Crystal record: Ba3Al2ZrO8 (Cm)

Ba3Al2ZrO8 was modelled from Ba3Al2TiO8 (Cm; itself made from SrLaAlO4 by substitution) by replacing Ti by Zr.

How was it computed?
VASP relaxed the cell in PBEsol, with PBE PAW potentials (O, Al, Zr_sv, Ba_sv_GW), a 520 eV cutoff, Gaussian smearing of 0.02 eV. A copy was also relaxed with the machine-learned potential SevenNet-0.

Computing times, on virtual CPUs of a shared server
Method | k-points | One run
PBEsol (VASP) | 7×7×3 | 4 min on 2 CPUs
SevenNet-0 | n/a | under 1 s on 1 CPU
One run is the wall time to compute the 14-atom cell from scratch, at fixed geometry with those k-points, plus any analysis of its bands, orbitals and charges, which differs between methods.

An atom moved by 1.0 Å as the cell relaxed, so its bonds may not be those that it was built with. A machine-learned potential finds that this structure, once disturbed, distorts and gains at least 8 meV per atom.

Where are the atoms?
The crystal is monoclinic, Cm (No. 8), with a = 13.812 Å, b = 3.742 Å, c = 7.476 Å, β = 106.3°. Its sites are O 2a (0.1465, 0, 0.625), 2a (0.7766, 0, 0.875), 2a (0.5142, 0, 0.526), 2a (0.9997, 0, 0.762), 2a (0.1633, 0, 0.043), 2a (0.8540, 0, 0.419), 2a (0.5189, 0, 0.995), 2a (0.0101, 0, 0.247); Al 2a (0.0306, 0, 0.015), 2a (0.9978, 0, 0.504); Zr 2a (0.6271, 0, 0.803); Ba 2a (0.3510, 0, 0.687), 2a (0.3567, 0, 0.162), 2a (0.6535, 0, 0.339).

What does the calculation predict?
Band gap (eV): PBEsol gives 2.68
Formation energy (eV/atom): PBEsol gives −3.055, SevenNet-0 gives −2.923
Volume per atom (Å³): PBEsol gives 13.25, SevenNet-0 gives 13.92
Harmonic-mean electron mass (m_e): PBEsol gives 0.566

In PBEsol the gap is indirect; the valence edge is mainly O p; the conduction edge is mainly Zr d and Ba d.

What is known of its stability?
At 0 K, SevenNet-0 finds it unstable, with imaginary vibration at the zone centre (down to 49i cm⁻¹).